Relaxed structures: Mg2ZnAs2

Biaxial strain was applied to Mg2ZnAs2 in the (0001) plane. Positive strain is tensile. The atoms and the rest of the lattice relaxed, so that the only stress is the imposed one.

Mg2ZnAs2 (P3m1), relaxed in LDA (SIESTA):
{"group": "P3m1", "cell": {"a": 4.117, "c": 6.617}, "sites": [["As", "1a", 0, 0, 0.1409], ["As", "1b", "1/3", "2/3", 0.6023], ["Mg", "1b", "1/3", "2/3", 0.9983], ["Mg", "1c", "2/3", "1/3", 0.3665], ["Zn", "1a", 0, 0, 0.7398]]}

Mg2ZnAs2 (P3m1), -0.75% biaxial strain in the (0001) plane, relaxed in r2SCAN (VASP):
{"group": "P3m1", "cell": {"a": 4.107, "c": 6.761}, "sites": [["As", "1a", 0, 0, 0.1404], ["As", "1b", "1/3", "2/3", 0.609], ["Mg", "1b", "1/3", "2/3", 0.9994], ["Mg", "1c", "2/3", "1/3", 0.3622], ["Zn", "1a", 0, 0, 0.7368]]}

Mg2ZnAs2 (P3m1), -0.75% biaxial strain in the (0001) plane, relaxed in PBEsol (VASP):
{"group": "P3m1", "cell": {"a": 4.102, "c": 6.726}, "sites": [["As", "1a", 0, 0, 0.1427], ["As", "1b", "1/3", "2/3", 0.6057], ["Mg", "1b", "1/3", "2/3", 0.9982], ["Mg", "1c", "2/3", "1/3", 0.3631], ["Zn", "1a", 0, 0, 0.738]]}

Mg2ZnAs2 (P3m1), -0.75% biaxial strain in the (0001) plane, relaxed in LDA (SIESTA):
{"group": "P3m1", "cell": {"a": 4.086, "c": 6.648}, "sites": [["As", "1a", 0, 0, 0.1417], ["As", "1b", "1/3", "2/3", 0.603], ["Mg", "1b", "1/3", "2/3", 0.9972], ["Mg", "1c", "2/3", "1/3", 0.3658], ["Zn", "1a", 0, 0, 0.7401]]}

Mg2ZnAs2 (P3m1), -1.5% biaxial strain in the (0001) plane, relaxed in r2SCAN (VASP):
{"group": "P3m1", "cell": {"a": 4.076, "c": 6.791}, "sites": [["As", "1a", 0, 0, 0.1415], ["As", "1b", "1/3", "2/3", 0.6096], ["Mg", "1b", "1/3", "2/3", 0.9983], ["Mg", "1c", "2/3", "1/3", 0.3615], ["Zn", "1a", 0, 0, 0.7369]]}

Mg2ZnAs2 (P3m1), -1.5% biaxial strain in the (0001) plane, relaxed in PBEsol (VASP):
{"group": "P3m1", "cell": {"a": 4.071, "c": 6.759}, "sites": [["As", "1a", 0, 0, 0.1437], ["As", "1b", "1/3", "2/3", 0.6064], ["Mg", "1b", "1/3", "2/3", 0.997], ["Mg", "1c", "2/3", "1/3", 0.3625], ["Zn", "1a", 0, 0, 0.7382]]}

Mg2ZnAs2 (P3m1), -1.5% biaxial strain in the (0001) plane, relaxed in LDA (SIESTA):
{"group": "P3m1", "cell": {"a": 4.055, "c": 6.68}, "sites": [["As", "1a", 0, 0, 0.1426], ["As", "1b", "1/3", "2/3", 0.6037], ["Mg", "1b", "1/3", "2/3", 0.9961], ["Mg", "1c", "2/3", "1/3", 0.3652], ["Zn", "1a", 0, 0, 0.7402]]}

Mg2ZnAs2 (P3m1), -2.25% biaxial strain in the (0001) plane, relaxed in r2SCAN (VASP):
{"group": "P3m1", "cell": {"a": 4.045, "c": 6.823}, "sites": [["As", "1a", 0, 0, 0.1425], ["As", "1b", "1/3", "2/3", 0.61], ["Mg", "1b", "1/3", "2/3", 0.9973], ["Mg", "1c", "2/3", "1/3", 0.361], ["Zn", "1a", 0, 0, 0.737]]}

Mg2ZnAs2 (P3m1), -2.25% biaxial strain in the (0001) plane, relaxed in PBEsol (VASP):
{"group": "P3m1", "cell": {"a": 4.04, "c": 6.792}, "sites": [["As", "1a", 0, 0, 0.1446], ["As", "1b", "1/3", "2/3", 0.6069], ["Mg", "1b", "1/3", "2/3", 0.9959], ["Mg", "1c", "2/3", "1/3", 0.362], ["Zn", "1a", 0, 0, 0.7385]]}

Mg2ZnAs2 (P3m1), -2.25% biaxial strain in the (0001) plane, relaxed in LDA (SIESTA):
{"group": "P3m1", "cell": {"a": 4.024, "c": 6.711}, "sites": [["As", "1a", 0, 0, 0.1433], ["As", "1b", "1/3", "2/3", 0.6042], ["Mg", "1b", "1/3", "2/3", 0.9949], ["Mg", "1c", "2/3", "1/3", 0.3647], ["Zn", "1a", 0, 0, 0.7407]]}

Mg2ZnAs2 (P3m1), -2.25% biaxial strain in the (0001) plane, other dimensions held, relaxed in r2SCAN (VASP):
{"group": "P3m1", "cell": {"a": 4.045, "c": 6.731}, "sites": [["As", "1a", 0, 0, 0.1421], ["As", "1b", "1/3", "2/3", 0.6077], ["Mg", "1b", "1/3", "2/3", 0.9978], ["Mg", "1c", "2/3", "1/3", 0.3624], ["Zn", "1a", 0, 0, 0.7378]]}

Mg2ZnAs2 (P3m1), -2.25% biaxial strain in the (0001) plane, other dimensions held, relaxed in PBEsol (VASP):
{"group": "P3m1", "cell": {"a": 4.04, "c": 6.693}, "sites": [["As", "1a", 0, 0, 0.1444], ["As", "1b", "1/3", "2/3", 0.6044], ["Mg", "1b", "1/3", "2/3", 0.9966], ["Mg", "1c", "2/3", "1/3", 0.3632], ["Zn", "1a", 0, 0, 0.7391]]}

Mg2ZnAs2 (P3m1), -2.25% biaxial strain in the (0001) plane, other dimensions held, relaxed in LDA (SIESTA):
{"group": "P3m1", "cell": {"a": 4.024, "c": 6.615}, "sites": [["As", "1a", 0, 0, 0.1436], ["As", "1b", "1/3", "2/3", 0.6019], ["Mg", "1b", "1/3", "2/3", 0.9958], ["Mg", "1c", "2/3", "1/3", 0.3659], ["Zn", "1a", 0, 0, 0.7406]]}
